Zr2Nb3Fe (P63/mmc)

The starting structure is that of Zr2V3Ru (P63/mmc), with Ru replaced by Fe, and V replaced by Nb.

VASP relaxed the atoms and the lattice in PBE, with PBE PAW potentials (Fe_pv, Zr_sv, Nb_pv), a 520 eV cutoff, Gaussian smearing of 0.1 eV and 6×6×3 k-points along the computed cell's own vectors. The spins are collinear and spin–orbit coupling is left out, so no moment has an orbital part. An atom's moment is the part within a sphere round it, so the atoms' moments needn't add up to the cell's. In a test, a search of spin orders like the one below ended with antiparallel spins for three in four known antiferromagnets, and with parallel ones for seven in eight ferromagnets.

Computing times, on virtual CPUs of a shared Intel Xeon server
Method | k-points | Work | Runs | Total CPU time
PBE (VASP) | 6×6×3 | 1 cell of 12 atoms, relaxed | 6 | 6.4 h
A total includes any relaxation, mostly from another method's geometry, and further runs for band edges, spin states, other properties or references, whose cells and meshes can differ.

The PBE formation energy is against the pure elements, each relaxed by the same method, and has no fitted corrections. In a test on known compounds, such values lay typically 0.05 eV per atom from measured enthalpies, and over 0.18 in one case of ten. It doesn't show whether the crystal is stable against other compounds.

The crystal is hexagonal (P63/mmc). Its 12-atom cell in POSCAR format:
Zr2Nb3Fe
1.0
5.6308 0 0
-2.8154 4.8764 0
0 0 8.2394
Fe Zr Nb
2 4 6
Direct
0 0 0
0 0 0.5
0.6667 0.3333 0.9397
0.3333 0.6667 0.0603
0.3333 0.6667 0.4397
0.6667 0.3333 0.5603
0.1656 0.3312 0.75
0.6688 0.8344 0.75
0.1656 0.8344 0.75
0.8344 0.6688 0.25
0.3312 0.1656 0.25
0.8344 0.1656 0.25

Spin moments in μB, in the same order of atoms:
PBE: 0.03 0.03 0.00 0.00 0.00 0.00 0.00 0.00 0.00 0.00 0.00 0.00

Property | Method and value
Net spin moment of the 12-atom cell | PBE gives 0.02 μB
Formation energy | PBE gives −0.058 eV/atom
Volume | PBE gives 18.85 Å³ per atom

In PBE the state given has no atom with a moment of 0.1 μB or more, and no gap or one of under 0.1 eV. Its spins started with sizes of 3 μB on Fe. The crystal was first relaxed from a start with parallel spins, and two other patterns of signs were then tried at that geometry. The first state is the one given. The nearest other had no atom with a moment of 0.1 μB or more, with a net moment of 0.00 μB for this cell, and lay within 1 meV per atom of Fe of it, above or below. So small a difference leaves the true order open. The relaxation kept the symmetry of the atoms and their starting spins. Any distortions of under 0.02 Å were then averaged out.